Relaxed structures: TaMo2S3Se3

In TaMo2S3Se3, every Mo atom was replaced by V, Nb or Re. Each began in the structure of TaMo2S3Se3, and the atoms and the lattice relaxed within its symmetry.

TaMo2S3Se3 (Cm), relaxed in rev-vdW-DF2 (VASP):
{"group": "Cm", "cell": {"a": 12.609, "b": 3.3, "c": 9.786, "beta": 120.33}, "sites": [["Mo", "2a", 0.166, 0.5, 0.3335], ["Mo", "2a", 0.3319, 0, 0.6686], ["S", "2a", 0.2769, 0.5, 0.8055], ["S", "2a", 0.4472, 0, 0.1414], ["S", "2a", 0.4943, 0.5, 0.746], ["Se", "2a", 0.1023, 0, 0.4757], ["Se", "2a", 0.1786, 0.5, 0.0797], ["Se", "2a", 0.3399, 0, 0.4156], ["Ta", "2a", 0.4987, 0.5, 0]]}

TaV2S3Se3 (Cm), held on the lattice of TaMo2S3Se3, spin-polarized, relaxed in rev-vdW-DF2 (VASP):
{"group": "Cm", "cell": {"a": 12.609, "b": 3.3, "c": 9.786, "beta": 120.33}, "sites": [["S", "2a", 0.0103, 0, 0.2574], ["S", "2a", 0.0493, 0.5, 0.8556], ["S", "2a", 0.2225, 0, 0.1983], ["Se", "2a", 0.1647, 0.5, 0.5816], ["Se", "2a", 0.3214, 0, 0.9177], ["Se", "2a", 0.3916, 0.5, 0.5243], ["Ta", "2a", 0.0029, 0, 0.0031], ["V", "2a", 0.1669, 0.5, 0.3286], ["V", "2a", 0.3345, 0, 0.6673]]}
